Mg4ZnCdO6 (C2/m)

This crystal was modelled from Mg2ZnO3 (Immm; itself made from MgO by substitution) by replacing 50% of the Zn by Cd in an ordered pattern.

We optimised the atoms and lattice with plane-wave PBEsol in VASP, keeping the symmetry. We then ran the hybrid HSE06@PBE (GPAW) on the result. For comparison we relaxed it with the machine-learned potential SevenNet-0.

Computing times, on virtual CPUs of a shared server
Method | k-points | One run
PBEsol (VASP) | 7×7×6 | not given
HSE06@PBE (GPAW) | 4×4×3 | 5.4 min on 8 CPUs
SevenNet-0 | n/a | 1.4 s on 1 CPU
One run is the wall time to compute the 12-atom cell from scratch, at fixed geometry with those k-points, plus any analysis of its bands, orbitals and charges, which differs between methods.

The crystal is monoclinic (C2/m). Its primitive cell in POSCAR format:
Mg4ZnCdO6
1.0
-1.529 -2.1529 -4.6065
1.529 2.1529 -4.6065
3.0541 -4.303 0
O Mg Cd Zn
6 4 1 1
Direct
0.4363 0.9215 0.7464
0.9215 0.4363 0.2536
0.7365 0.2635 0.7348
0.2635 0.7365 0.2652
0.0785 0.5637 0.7464
0.5637 0.0785 0.2536
0.3333 0.3333 0
0.8325 0.8325 0.5
0.1675 0.1675 0.5
0.6667 0.6667 0
0 0 0
0.5 0.5 0.5

Mg has 6 O at 2.06 to 2.17 Å; Zn has 6 O at 2.03 to 2.23 Å; Cd has 6 O at 2.27 to 2.28 Å.

Property | Method and value
Band gap (eV) | PBEsol gives 2.16, HSE06@PBE gives 3.92
Formation energy (eV/atom) | PBEsol gives −2.252, SevenNet-0 gives −2.181
Volume per atom (Å³) | PBEsol gives 10.10, SevenNet-0 gives 10.44
Bulk modulus (GPa) | SevenNet-0 gives 148
Harmonic-mean electron mass (m_e) | PBEsol gives 0.276

In PBEsol the gap is indirect; the valence edge is mainly O p.

At 0 K, SevenNet-0 finds no imaginary vibration at the zone centre. Its PBEsol energy of mixing from Mg2ZnO3 and Mg2CdO3 in the Immm structure is +7 meV/atom.